MgCo6Si6 (P6/mmm)

This crystal was modelled from MgCo6Ge6 (P6/mmm) by replacing Ge by Si.

How was it computed?
The DFT code relaxed the cell in PBEsol, with the DFT code's soft PAW datasets, plane waves to 420 eV, Gaussian smearing of 0.1 eV. A copy was also relaxed with the machine-learned potential SevenNet-l3i5 and r2SCAN.

Computing times, on virtual CPUs of a shared Intel Xeon (Granite Rapids) server
Method | k-points | One run
PBEsol | 8×8×4 | 51 s on 1 CPU
r2SCAN | 8×8×4 | 45 s on 1 CPU
SevenNet-l3i5 | n/a | under 1 s on 1 CPU
One run is the wall time to compute the 13-atom cell from scratch, at fixed geometry with those k-points, plus any analysis of its bands, orbitals and charges, which differs between methods.

The density of states is a broadened average over interpolated bands, and can be 20% or more from the value at the Fermi level itself. The properties listed below are for a state with no moment on Co.

Where are the atoms?
data_MgCo6Si6
_symmetry_space_group_name_H-M 'P6/mmm'
_symmetry_Int_Tables_number 191
_cell_length_a 4.846
_cell_length_b 4.846
_cell_length_c 7.398
_cell_angle_alpha 90
_cell_angle_beta 90
_cell_angle_gamma 120
loop_
_atom_site_label
_atom_site_fract_x
_atom_site_fract_y
_atom_site_fract_z
Mg1 0 0 0
Co1 0 0.5 0.25
Si1 0.3333 0.6667 0.5
Si2 0.3333 0.6667 0
Si3 0 0 0.3417

What is known of its stability?
At 0 K, SevenNet-l3i5 finds it unstable, with imaginary vibration at the zone centre (down to 65i cm⁻¹).

What does the calculation predict?
Method | Formation energy (eV/atom) | Volume per atom (Å³) | Bulk modulus (GPa) | Density of states within 0.4 eV of E_F (states/eV per atom)
PBEsol | −0.560 | 11.57 | n/a | 0.47
SevenNet-l3i5 | −0.483 | 11.98 | 192 | n/a
r2SCAN | −0.351 | 11.61 | n/a | 0.38

It has no band gap in PBEsol, and the states at the Fermi level are mainly Co d and Si p.